Relaxed structures: BeMg3Se2Te2

In BeMg3Se2Te2, every Mg atom was replaced by Zn or Cd. Each began in the structure of BeMg3Se2Te2, and the atoms and the lattice relaxed within its symmetry.

BeMg3Se2Te2 (Pmm2), relaxed in vdW-DF3-opt2 (Quantum ESPRESSO):
{"group": "Pmm2", "cell": {"a": 4.186, "b": 4.229, "c": 12.268}, "sites": [["Be", "1a", 0, 0, 0.4802], ["Mg", "1a", 0, 0, 0.0227], ["Mg", "1d", 0.5, 0.5, 0.2663], ["Mg", "1d", 0.5, 0.5, 0.7347], ["Se", "1b", 0, 0.5, 0.1434], ["Se", "1c", 0.5, 0, 0.3874], ["Te", "1b", 0, 0.5, 0.588], ["Te", "1c", 0.5, 0, 0.8773]]}

BeMg3Se2Te2 (Pmm2), relaxed in r2SCAN+D3(BJ) (our DFT code):
{"group": "Pmm2", "cell": {"a": 4.163, "b": 4.207, "c": 12.193}, "sites": [["Be", "1a", 0, 0, 0.4799], ["Mg", "1a", 0, 0, 0.0231], ["Mg", "1d", 0.5, 0.5, 0.2661], ["Mg", "1d", 0.5, 0.5, 0.7351], ["Se", "1b", 0, 0.5, 0.1434], ["Se", "1c", 0.5, 0, 0.3865], ["Te", "1b", 0, 0.5, 0.5883], ["Te", "1c", 0.5, 0, 0.8776]]}

BeMg3Se2Te2 (Pmm2), relaxed in HSE12s (our DFT code):
{"group": "Pmm2", "cell": {"a": 4.176, "b": 4.221, "c": 12.262}, "sites": [["Be", "1a", 0, 0, 0.4804], ["Mg", "1a", 0, 0, 0.0227], ["Mg", "1d", 0.5, 0.5, 0.2664], ["Mg", "1d", 0.5, 0.5, 0.7348], ["Se", "1b", 0, 0.5, 0.1432], ["Se", "1c", 0.5, 0, 0.3872], ["Te", "1b", 0, 0.5, 0.588], ["Te", "1c", 0.5, 0, 0.8773]]}

BeMg3Se2Te2 (Pmm2), relaxed in HSE06 (our DFT code):
{"group": "Pmm2", "cell": {"a": 4.179, "b": 4.224, "c": 12.275}, "sites": [["Be", "1a", 0, 0, 0.4805], ["Mg", "1a", 0, 0, 0.0225], ["Mg", "1d", 0.5, 0.5, 0.2664], ["Mg", "1d", 0.5, 0.5, 0.7347], ["Se", "1b", 0, 0.5, 0.1432], ["Se", "1c", 0.5, 0, 0.3875], ["Te", "1b", 0, 0.5, 0.5879], ["Te", "1c", 0.5, 0, 0.8771]]}

BeZn3Se2Te2 (Pmm2), relaxed in vdW-DF3-opt2 (Quantum ESPRESSO):
{"group": "Pmm2", "cell": {"a": 4.077, "b": 4.09, "c": 11.56}, "sites": [["Be", "1a", 0, 0, 0.4809], ["Se", "1b", 0, 0.5, 0.1399], ["Se", "1c", 0.5, 0, 0.3818], ["Te", "1b", 0, 0.5, 0.5986], ["Te", "1c", 0.5, 0, 0.879], ["Zn", "1a", 0, 0, 0.0196], ["Zn", "1d", 0.5, 0.5, 0.2606], ["Zn", "1d", 0.5, 0.5, 0.7396]]}

BeZn3Se2Te2 (Pmm2), relaxed in HSE06 (our DFT code):
{"group": "Pmm2", "cell": {"a": 4.083, "b": 4.099, "c": 11.63}, "sites": [["Be", "1a", 0, 0, 0.4816], ["Se", "1b", 0, 0.5, 0.1398], ["Se", "1c", 0.5, 0, 0.3823], ["Te", "1b", 0, 0.5, 0.5982], ["Te", "1c", 0.5, 0, 0.8786], ["Zn", "1a", 0, 0, 0.0193], ["Zn", "1d", 0.5, 0.5, 0.2609], ["Zn", "1d", 0.5, 0.5, 0.7393]]}

BeCd3Se2Te2 (Pmm2), relaxed in vdW-DF3-opt2 (Quantum ESPRESSO):
{"group": "Pmm2", "cell": {"a": 4.26, "b": 4.301, "c": 12.508}, "sites": [["Be", "1a", 0, 0, 0.4828], ["Cd", "1a", 0, 0, 0.0186], ["Cd", "1d", 0.5, 0.5, 0.2702], ["Cd", "1d", 0.5, 0.5, 0.7307], ["Se", "1b", 0, 0.5, 0.1434], ["Se", "1c", 0.5, 0, 0.3964], ["Te", "1b", 0, 0.5, 0.5846], ["Te", "1c", 0.5, 0, 0.8733]]}

BeCd3Se2Te2 (Pmm2), relaxed in r2SCAN+D3(BJ) (our DFT code):
{"group": "Pmm2", "cell": {"a": 4.233, "b": 4.276, "c": 12.428}, "sites": [["Be", "1a", 0, 0, 0.4827], ["Cd", "1a", 0, 0, 0.0188], ["Cd", "1d", 0.5, 0.5, 0.27], ["Cd", "1d", 0.5, 0.5, 0.7311], ["Se", "1b", 0, 0.5, 0.1433], ["Se", "1c", 0.5, 0, 0.3953], ["Te", "1b", 0, 0.5, 0.5851], ["Te", "1c", 0.5, 0, 0.8736]]}

BeCd3Se2Te2 (Pmm2), relaxed in HSE12s (our DFT code):
{"group": "Pmm2", "cell": {"a": 4.256, "b": 4.297, "c": 12.497}, "sites": [["Be", "1a", 0, 0, 0.4832], ["Cd", "1a", 0, 0, 0.0185], ["Cd", "1d", 0.5, 0.5, 0.2698], ["Cd", "1d", 0.5, 0.5, 0.7311], ["Se", "1b", 0, 0.5, 0.1431], ["Se", "1c", 0.5, 0, 0.3955], ["Te", "1b", 0, 0.5, 0.5852], ["Te", "1c", 0.5, 0, 0.8735]]}

BeCd3Se2Te2 (Pmm2), relaxed in HSE06 (our DFT code):
{"group": "Pmm2", "cell": {"a": 4.257, "b": 4.299, "c": 12.505}, "sites": [["Be", "1a", 0, 0, 0.4833], ["Cd", "1a", 0, 0, 0.0184], ["Cd", "1d", 0.5, 0.5, 0.2699], ["Cd", "1d", 0.5, 0.5, 0.7311], ["Se", "1b", 0, 0.5, 0.143], ["Se", "1c", 0.5, 0, 0.3957], ["Te", "1b", 0, 0.5, 0.5852], ["Te", "1c", 0.5, 0, 0.8734]]}

BeCd3Se2Te2 (Pmm2), held on the lattice of BeMg3Se2Te2, relaxed in r2SCAN (our DFT code):
{"group": "Pmm2", "cell": {"a": 4.191, "b": 4.233, "c": 12.251}, "sites": [["Be", "1a", 0, 0, 0.4823], ["Cd", "1a", 0, 0, 0.0191], ["Cd", "1d", 0.5, 0.5, 0.2704], ["Cd", "1d", 0.5, 0.5, 0.7307], ["Se", "1b", 0, 0.5, 0.1436], ["Se", "1c", 0.5, 0, 0.396], ["Te", "1b", 0, 0.5, 0.5844], ["Te", "1c", 0.5, 0, 0.8736]]}

BeCd3Se2Te2 (Pmm2), held on the lattice of BeMg3Se2Te2, relaxed in PBEsol (our DFT code):
{"group": "Pmm2", "cell": {"a": 4.157, "b": 4.209, "c": 12.246}, "sites": [["Be", "1a", 0, 0, 0.4825], ["Cd", "1a", 0, 0, 0.0188], ["Cd", "1d", 0.5, 0.5, 0.2706], ["Cd", "1d", 0.5, 0.5, 0.7309], ["Se", "1b", 0, 0.5, 0.1432], ["Se", "1c", 0.5, 0, 0.3964], ["Te", "1b", 0, 0.5, 0.5844], ["Te", "1c", 0.5, 0, 0.8732]]}

BeCd3Se2Te2 (Pmm2), held on the lattice of BeMg3Se2Te2, relaxed in vdW-DF3-opt2 (Quantum ESPRESSO):
{"group": "Pmm2", "cell": {"a": 4.186, "b": 4.229, "c": 12.268}, "sites": [["Be", "1a", 0, 0, 0.4821], ["Cd", "1a", 0, 0, 0.0191], ["Cd", "1d", 0.5, 0.5, 0.2711], ["Cd", "1d", 0.5, 0.5, 0.73], ["Se", "1b", 0, 0.5, 0.1439], ["Se", "1c", 0.5, 0, 0.3973], ["Te", "1b", 0, 0.5, 0.5834], ["Te", "1c", 0.5, 0, 0.8731]]}

BeCd3Se2Te2 (Pmm2), held on the lattice of BeMg3Se2Te2, relaxed in HSE06 (our DFT code):
{"group": "Pmm2", "cell": {"a": 4.179, "b": 4.224, "c": 12.274}, "sites": [["Be", "1a", 0, 0, 0.4827], ["Cd", "1a", 0, 0, 0.0187], ["Cd", "1d", 0.5, 0.5, 0.2707], ["Cd", "1d", 0.5, 0.5, 0.7305], ["Se", "1b", 0, 0.5, 0.1434], ["Se", "1c", 0.5, 0, 0.3966], ["Te", "1b", 0, 0.5, 0.5841], ["Te", "1c", 0.5, 0, 0.8732]]}
